Relaxed structures: BaCdOSe

Biaxial strain was applied to BaCdOSe in the (0001) plane. Positive strain is tensile. Indices refer to the conventional cell of the ordered crystal (P63mc). The atoms and the rest of the lattice relaxed, so that the only stress is the imposed one.

BaCdOSe (P63mc), relaxed in LDA (our DFT code):
{"group": "P6_3mc", "cell": {"a": 4.225, "c": 12.253}, "sites": [["Ba", "2b", "1/3", "2/3", 0.0012], ["Cd", "2a", 0, 0, 0.2252], ["O", "2a", 0, 0, 0.0542], ["Se", "2b", "1/3", "2/3", 0.3046]]}

BaCdOSe (P63mc), relaxed in rMS-RPBEl (VASP):
{"group": "P6_3mc", "cell": {"a": 4.34, "c": 12.946}, "sites": [["Ba", "2b", "1/3", "2/3", 0.0041], ["Cd", "2a", 0, 0, 0.2235], ["O", "2a", 0, 0, 0.0561], ["Se", "2b", "1/3", "2/3", 0.3014]]}

BaCdOSe (P63mc), -0.75% biaxial strain in the (0001) plane, relaxed in r2SCAN (our DFT code):
{"group": "P6_3mc", "cell": {"a": 4.276, "c": 12.781}, "sites": [["Ba", "2b", "1/3", "2/3", 0.0007], ["Cd", "2a", 0, 0, 0.2234], ["O", "2a", 0, 0, 0.0571], ["Se", "2b", "1/3", "2/3", 0.304]]}

BaCdOSe (P63mc), -0.75% biaxial strain in the (0001) plane, relaxed in PBEsol (VASP):
{"group": "P6_3mc", "cell": {"a": 4.236, "c": 12.626}, "sites": [["Ba", "2b", "1/3", "2/3", 0.0007], ["Cd", "2a", 0, 0, 0.224], ["O", "2a", 0, 0, 0.0551], ["Se", "2b", "1/3", "2/3", 0.3054]]}

BaCdOSe (P63mc), -0.75% biaxial strain in the (0001) plane, relaxed in LDA (our DFT code):
{"group": "P6_3mc", "cell": {"a": 4.194, "c": 12.369}, "sites": [["Ba", "2b", "1/3", "2/3", 0.0004], ["Cd", "2a", 0, 0, 0.2245], ["O", "2a", 0, 0, 0.0551], ["Se", "2b", "1/3", "2/3", 0.3052]]}

BaCdOSe (P63mc), -0.75% biaxial strain in the (0001) plane, relaxed in r2SCAN+D4 (our DFT code):
{"group": "P6_3mc", "cell": {"a": 4.264, "c": 12.715}, "sites": [["Ba", "2b", "1/3", "2/3", 0.0004], ["Cd", "2a", 0, 0, 0.2236], ["O", "2a", 0, 0, 0.0567], ["Se", "2b", "1/3", "2/3", 0.3044]]}

BaCdOSe (P63mc), -0.75% biaxial strain in the (0001) plane, relaxed in rMS-RPBEl (VASP):
{"group": "P6_3mc", "cell": {"a": 4.308, "c": 13.043}, "sites": [["Ba", "2b", "1/3", "2/3", 0.0032], ["Cd", "2a", 0, 0, 0.2231], ["O", "2a", 0, 0, 0.0569], ["Se", "2b", "1/3", "2/3", 0.302]]}

BaCdOSe (P63mc), +0.75% biaxial strain in the (0001) plane, relaxed in r2SCAN (our DFT code):
{"group": "P6_3mc", "cell": {"a": 4.341, "c": 12.567}, "sites": [["Ba", "2b", "1/3", "2/3", 0.0022], ["Cd", "2a", 0, 0, 0.2247], ["O", "2a", 0, 0, 0.0555], ["Se", "2b", "1/3", "2/3", 0.3028]]}

BaCdOSe (P63mc), +0.75% biaxial strain in the (0001) plane, relaxed in PBEsol (VASP):
{"group": "P6_3mc", "cell": {"a": 4.3, "c": 12.403}, "sites": [["Ba", "2b", "1/3", "2/3", 0.0024], ["Cd", "2a", 0, 0, 0.2253], ["O", "2a", 0, 0, 0.0534], ["Se", "2b", "1/3", "2/3", 0.3041]]}

BaCdOSe (P63mc), +0.75% biaxial strain in the (0001) plane, relaxed in LDA (our DFT code):
{"group": "P6_3mc", "cell": {"a": 4.257, "c": 12.14}, "sites": [["Ba", "2b", "1/3", "2/3", 0.0019], ["Cd", "2a", 0, 0, 0.2259], ["O", "2a", 0, 0, 0.0533], ["Se", "2b", "1/3", "2/3", 0.3041]]}

BaCdOSe (P63mc), +0.75% biaxial strain in the (0001) plane, relaxed in r2SCAN+D4 (our DFT code):
{"group": "P6_3mc", "cell": {"a": 4.328, "c": 12.495}, "sites": [["Ba", "2b", "1/3", "2/3", 0.002], ["Cd", "2a", 0, 0, 0.2249], ["O", "2a", 0, 0, 0.0551], ["Se", "2b", "1/3", "2/3", 0.3033]]}

BaCdOSe (P63mc), +0.75% biaxial strain in the (0001) plane, relaxed in rMS-RPBEl (VASP):
{"group": "P6_3mc", "cell": {"a": 4.373, "c": 12.859}, "sites": [["Ba", "2b", "1/3", "2/3", 0.005], ["Cd", "2a", 0, 0, 0.2239], ["O", "2a", 0, 0, 0.0555], ["Se", "2b", "1/3", "2/3", 0.3007]]}

BaCdOSe (P63mc), +1.5% biaxial strain in the (0001) plane, relaxed in r2SCAN (our DFT code):
{"group": "P6_3mc", "cell": {"a": 4.373, "c": 12.465}, "sites": [["Ba", "2b", "1/3", "2/3", 0.0029], ["Cd", "2a", 0, 0, 0.2253], ["O", "2a", 0, 0, 0.0548], ["Se", "2b", "1/3", "2/3", 0.3022]]}

BaCdOSe (P63mc), +1.5% biaxial strain in the (0001) plane, relaxed in PBEsol (VASP):
{"group": "P6_3mc", "cell": {"a": 4.332, "c": 12.296}, "sites": [["Ba", "2b", "1/3", "2/3", 0.0031], ["Cd", "2a", 0, 0, 0.226], ["O", "2a", 0, 0, 0.0525], ["Se", "2b", "1/3", "2/3", 0.3036]]}

BaCdOSe (P63mc), +1.5% biaxial strain in the (0001) plane, relaxed in LDA (our DFT code):
{"group": "P6_3mc", "cell": {"a": 4.289, "c": 12.031}, "sites": [["Ba", "2b", "1/3", "2/3", 0.0026], ["Cd", "2a", 0, 0, 0.2266], ["O", "2a", 0, 0, 0.0524], ["Se", "2b", "1/3", "2/3", 0.3036]]}

BaCdOSe (P63mc), +1.5% biaxial strain in the (0001) plane, relaxed in r2SCAN+D4 (our DFT code):
{"group": "P6_3mc", "cell": {"a": 4.361, "c": 12.391}, "sites": [["Ba", "2b", "1/3", "2/3", 0.0026], ["Cd", "2a", 0, 0, 0.2255], ["O", "2a", 0, 0, 0.0543], ["Se", "2b", "1/3", "2/3", 0.3027]]}

BaCdOSe (P63mc), +1.5% biaxial strain in the (0001) plane, relaxed in rMS-RPBEl (VASP):
{"group": "P6_3mc", "cell": {"a": 4.405, "c": 12.771}, "sites": [["Ba", "2b", "1/3", "2/3", 0.0057], ["Cd", "2a", 0, 0, 0.2244], ["O", "2a", 0, 0, 0.0549], ["Se", "2b", "1/3", "2/3", 0.3001]]}

BaCdOSe (P63mc), +1.5% biaxial strain in the (0001) plane, other dimensions held, relaxed in r2SCAN (our DFT code):
{"group": "P6_3mc", "cell": {"a": 4.373, "c": 12.673}, "sites": [["Ba", "2b", "1/3", "2/3", 0.0032], ["Cd", "2a", 0, 0, 0.2243], ["O", "2a", 0, 0, 0.0561], ["Se", "2b", "1/3", "2/3", 0.3017]]}

BaCdOSe (P63mc), +1.5% biaxial strain in the (0001) plane, other dimensions held, relaxed in PBEsol (VASP):
{"group": "P6_3mc", "cell": {"a": 4.332, "c": 12.513}, "sites": [["Ba", "2b", "1/3", "2/3", 0.0034], ["Cd", "2a", 0, 0, 0.225], ["O", "2a", 0, 0, 0.054], ["Se", "2b", "1/3", "2/3", 0.3029]]}

BaCdOSe (P63mc), +1.5% biaxial strain in the (0001) plane, other dimensions held, relaxed in LDA (our DFT code):
{"group": "P6_3mc", "cell": {"a": 4.289, "c": 12.252}, "sites": [["Ba", "2b", "1/3", "2/3", 0.0029], ["Cd", "2a", 0, 0, 0.2255], ["O", "2a", 0, 0, 0.0539], ["Se", "2b", "1/3", "2/3", 0.3029]]}

BaCdOSe (P63mc), +1.5% biaxial strain in the (0001) plane, other dimensions held, relaxed in r2SCAN+D4 (our DFT code):
{"group": "P6_3mc", "cell": {"a": 4.361, "c": 12.603}, "sites": [["Ba", "2b", "1/3", "2/3", 0.0028], ["Cd", "2a", 0, 0, 0.2245], ["O", "2a", 0, 0, 0.0556], ["Se", "2b", "1/3", "2/3", 0.3022]]}

BaCdOSe (P63mc), +1.5% biaxial strain in the (0001) plane, other dimensions held, relaxed in rMS-RPBEl (VASP):
{"group": "P6_3mc", "cell": {"a": 4.405, "c": 12.945}, "sites": [["Ba", "2b", "1/3", "2/3", 0.0064], ["Cd", "2a", 0, 0, 0.2237], ["O", "2a", 0, 0, 0.0559], ["Se", "2b", "1/3", "2/3", 0.2992]]}
